Relaxed structures: MgZnSe2

In MgZnSe2, every Zn atom was replaced by Be or Cd. Each began in the structure of MgZnSe2, and the atoms and the lattice relaxed within its symmetry.

MgZnSe2 (P3m1), relaxed in LDA+SOC (VASP):
{"group": "P3m1", "cell": {"a": 4.041, "c": 6.654}, "sites": [["Mg", "1b", "1/3", "2/3", 0.5061], ["Se", "1b", "1/3", "2/3", 0.8906], ["Se", "1c", "2/3", "1/3", 0.3693], ["Zn", "1c", "2/3", "1/3", 0.006]]}

MgZnSe2 (P3m1), relaxed in MS2 (GPAW):
{"group": "P3m1", "cell": {"a": 4.098, "c": 6.714}, "sites": [["Mg", "1b", "1/3", "2/3", 0.505], ["Se", "1b", "1/3", "2/3", 0.8899], ["Se", "1c", "2/3", "1/3", 0.371], ["Zn", "1c", "2/3", "1/3", 0.0061]]}

MgBeSe2 (P3m1), relaxed in LDA+SOC (VASP):
{"group": "P3m1", "cell": {"a": 3.843, "c": 6.496}, "sites": [["Be", "1c", "2/3", "1/3", 0.0087], ["Mg", "1b", "1/3", "2/3", 0.5126], ["Se", "1b", "1/3", "2/3", 0.9047], ["Se", "1c", "2/3", "1/3", 0.346]]}

MgBeSe2 (P3m1), relaxed in MS2 (GPAW):
{"group": "P3m1", "cell": {"a": 3.893, "c": 6.55}, "sites": [["Be", "1c", "2/3", "1/3", 0.0097], ["Mg", "1b", "1/3", "2/3", 0.5109], ["Se", "1b", "1/3", "2/3", 0.9037], ["Se", "1c", "2/3", "1/3", 0.3478]]}

MgCdSe2 (P3m1), relaxed in LDA+SOC (VASP):
{"group": "P3m1", "cell": {"a": 4.221, "c": 6.839}, "sites": [["Cd", "1c", "2/3", "1/3", 0.0077], ["Mg", "1b", "1/3", "2/3", 0.5007], ["Se", "1b", "1/3", "2/3", 0.8743], ["Se", "1c", "2/3", "1/3", 0.3893]]}

MgCdSe2 (P3m1), relaxed in MS2 (GPAW):
{"group": "P3m1", "cell": {"a": 4.271, "c": 6.926}, "sites": [["Cd", "1c", "2/3", "1/3", 0.0076], ["Mg", "1b", "1/3", "2/3", 0.5012], ["Se", "1b", "1/3", "2/3", 0.8737], ["Se", "1c", "2/3", "1/3", 0.3894]]}

MgCdSe2 (P3m1), held on the lattice of MgZnSe2, relaxed in LDA+SOC (VASP):
{"group": "P3m1", "cell": {"a": 4.041, "c": 6.654}, "sites": [["Cd", "1c", "2/3", "1/3", 0.0117], ["Mg", "1b", "1/3", "2/3", 0.5009], ["Se", "1b", "1/3", "2/3", 0.8693], ["Se", "1c", "2/3", "1/3", 0.3901]]}

MgCdSe2 (P3m1), held on the lattice of MgZnSe2, relaxed in MS2 (GPAW):
{"group": "P3m1", "cell": {"a": 4.098, "c": 6.714}, "sites": [["Cd", "1c", "2/3", "1/3", 0.0107], ["Mg", "1b", "1/3", "2/3", 0.5008], ["Se", "1b", "1/3", "2/3", 0.8701], ["Se", "1c", "2/3", "1/3", 0.3904]]}
